Relaxed structures: Rb2SeCl3I3

In Rb2SeCl3I3 at 2 GPa, every Rb atom was replaced by Na or K. Each began in the structure of Rb2SeCl3I3, and the atoms and the lattice relaxed at 2 GPa within its symmetry.

Na2SeCl3I3 (R3m), at 2 GPa, relaxed in PBEsol (VASP):
{"group": "R3m", "cell": {"a": 7.295, "c": 17.187}, "sites": [["Cl", "9b", 0.1694, 0.3389, 0.5895], ["I", "9b", 0.1704, 0.3408, 0.0943], ["Na", "3a", 0, 0, 0.2522], ["Na", "3a", 0, 0, 0.6923], ["Se", "3a", 0, 0, 0.004]]}

K2SeCl3I3 (R3m), at 2 GPa, relaxed in PBEsol (VASP):
{"group": "R3m", "cell": {"a": 7.379, "c": 17.269}, "sites": [["Cl", "9b", 0.1749, 0.3498, 0.5825], ["I", "9b", 0.1703, 0.3406, 0.0879], ["K", "3a", 0, 0, 0.2521], ["K", "3a", 0, 0, 0.7403], ["Se", "3a", 0, 0, 0.9963]]}
